Computed properties of Ag7Si (Fm-3m)

This crystal was built from Cu7Si (Fm-3m) by replacing Cu by Ag.

Method
We optimised the atoms and lattice with plane-wave r2SCAN in our DFT code, keeping the symmetry. For comparison we relaxed it with the hybrid HSE06 (our DFT code), PBEsol (our DFT code) and the machine-learned potential MACE-MPA-0.

Computing times, on virtual CPUs of a shared AMD EPYC server
Method | k-points | One run
r2SCAN (our DFT code) | 9×9×9 | 44 s on 1 CPU
r2SCAN (GPAW) | 9×9×9 | not given
PBEsol (our DFT code) | 9×9×9 | 26 s on 1 CPU
TM (VASP) | 9×9×9 | not given
HSE06 (our DFT code) | 7×7×7 | 46 s on 8 CPUs
MACE-MPA-0 | n/a | under 1 s on 1 CPU
One run is the wall time to compute the 8-atom cell from scratch, at fixed geometry with those k-points, plus any analysis of its bands, orbitals and charges, which differs between methods.

HSE06 tends to make a metal's bands too wide and its moments too large, so a GGA is often nearer to measurement. The density of states is a broadened average over interpolated bands, and can be 20% or more from the value at the Fermi level itself.

Structure
The crystal is cubic, Fm-3m (No. 225), with a = 8.153 Å. Its sites are Si 4b (0, 0, 1/2); Ag 4a (0, 0, 0), 24d (0, 1/4, 1/4).

Properties
Property | r2SCAN | HSE06 | PBEsol | MACE-MPA-0
Formation energy (eV/atom) | 0.108 | 0.113 | 0.058 | 0.090
Volume per atom (Å³) | 16.93 | 17.25 | 16.36 | 17.56
Bulk modulus (GPa) | n/a | 93 | 120 | 82
Density of states at E_F (states/eV per atom) | 0.24 | 0.26 | 0.24 | n/a
Highest phonon at Γ (cm⁻¹) | 180 | 174 | 193 | 160

It has no band gap in r2SCAN. It has none in HSE06 either.

Stability
At 0 K, r2SCAN finds no imaginary vibration at the zone centre, though r2SCAN in the program GPAW finds a vibration that is very soft or unstable. In r2SCAN it is unstable against its elements.